Crystal record: Sc2TiLaO6 (R3)

This crystal was derived from Sc2TiBiO6 (R3; itself made from BiFeO3 by substitution) by replacing Bi by La.

VASP relaxed the cell in r2SCAN, with PBE PAW potentials (O, Sc_sv, Ti_sv, La), a 520 eV cutoff, Gaussian smearing of 0.1 eV. A copy was also relaxed with PBEsol (VASP) and the machine-learned potential MACE-MPA-0.

Computing times, on virtual CPUs of a shared Intel Xeon server
Method | k-points | One run
r2SCAN (VASP) | 7×7×7 | not given
r2SCAN (GPAW) | 7×7×7 | 15 min on 8 CPUs
PBEsol (VASP) | 7×7×7 | not given
r2SCAN+rVV10 (VASP) | 7×7×7 | not given
MACE-MPA-0 | n/a | under 1 s on 1 CPU
One run is the wall time to compute the 10-atom cell from scratch, at fixed geometry with those k-points, plus any analysis of its bands, orbitals and charges, which differs between methods.

r2SCAN tends to overstate a metal's moments. r2SCAN often misses the gap of magnetic compounds like this one. The density of states is a broadened average over interpolated bands, and can be 20% or more from the value at the Fermi level itself. The spins were started parallel, and another order may lie lower.

The crystal is trigonal (R3). Its primitive cell in POSCAR format:
Sc2TiLaO6
1.0
2.7468 1.5859 4.8059
-2.7468 1.5859 4.8059
0 -3.1718 4.8059
O Sc Ti La
6 2 1 1
Direct
0.0533 0.8744 0.4199
0.8744 0.4199 0.0533
0.4199 0.0533 0.8744
0.618 0.9446 0.3075
0.9446 0.3075 0.618
0.3075 0.618 0.9446
0.2245 0.2245 0.2245
0.7114 0.7114 0.7114
0.0166 0.0166 0.0166
0.4837 0.4837 0.4837

Property | Method and value
Formation energy (eV/atom) | r2SCAN gives −3.587, PBEsol gives −3.368, MACE-MPA-0 gives −3.439
Spin moment per atom (μB) | r2SCAN gives 0.10, PBEsol gives 0.10
Volume per atom (Å³) | r2SCAN gives 12.56, PBEsol gives 12.30, MACE-MPA-0 gives 12.65
Bulk modulus (GPa) | MACE-MPA-0 gives 134
Density of states at E_F (states/eV per atom) | r2SCAN gives 0.60, PBEsol gives 0.52

It has no band gap in r2SCAN, and the states at the Fermi level are mainly Ti d.

At 0 K, MACE-MPA-0 finds no imaginary vibration in a supercell of 80 atoms.